Relaxed structures: Ba3Tb2O5Cl2

Biaxial strain was applied to Ba3Tb2O5Cl2 in the (110) plane. Positive strain is tensile. The atoms and the rest of the lattice relaxed, so that the only stress is the imposed one.

Ba3Tb2O5Cl2 (I4/mmm), -1.2% biaxial strain in the (110) plane, spin-polarized, relaxed in PBEsol:
{"group": "Fmmm", "cell": {"a": 6.149, "b": 6.27, "c": 24.4}, "sites": [["Ba", "4a", 0, 0, 0], ["Ba", "8i", 0, 0, 0.1634], ["Cl", "8i", 0, 0, 0.2932], ["O", "4b", 0, 0, 0.5], ["O", "16j", 0.25, 0.25, 0.0987], ["Tb", "8i", 0, 0, 0.4129]]}

Ba3Tb2O5Cl2 (I4/mmm), +1.2% biaxial strain in the (110) plane, spin-polarized, relaxed in PBEsol:
{"group": "Fmmm", "cell": {"a": 6.182, "b": 6.299, "c": 24.993}, "sites": [["Ba", "4a", 0, 0, 0], ["Ba", "8i", 0, 0, 0.1618], ["Cl", "8i", 0, 0, 0.295], ["O", "4b", 0, 0, 0.5], ["O", "16j", 0.25, 0.25, 0.0977], ["Tb", "8i", 0, 0, 0.4141]]}

Ba3Tb2O5Cl2 (I4/mmm), +2.4% biaxial strain in the (110) plane, spin-polarized, relaxed in PBEsol:
{"group": "Fmmm", "cell": {"a": 6.146, "b": 6.374, "c": 25.289}, "sites": [["Ba", "4a", 0, 0, 0], ["Ba", "8i", 0, 0, 0.1604], ["Cl", "8i", 0, 0, 0.2965], ["O", "4b", 0, 0, 0.5], ["O", "16j", 0.25, 0.25, 0.0969], ["Tb", "8i", 0, 0, 0.4149]]}

Ba3Tb2O5Cl2 (I4/mmm), +2.4% biaxial strain in the (110) plane, other dimensions held, spin-polarized, relaxed in PBEsol:
{"group": "Fmmm", "cell": {"a": 6.224, "b": 6.374, "c": 25.289}, "sites": [["Ba", "4b", 0, 0, 0.5], ["Ba", "8i", 0, 0, 0.3404], ["Cl", "8i", 0, 0, 0.203], ["O", "4a", 0, 0, 0], ["O", "16j", 0.25, 0.25, 0.0963], ["Tb", "8i", 0, 0, 0.085]]}
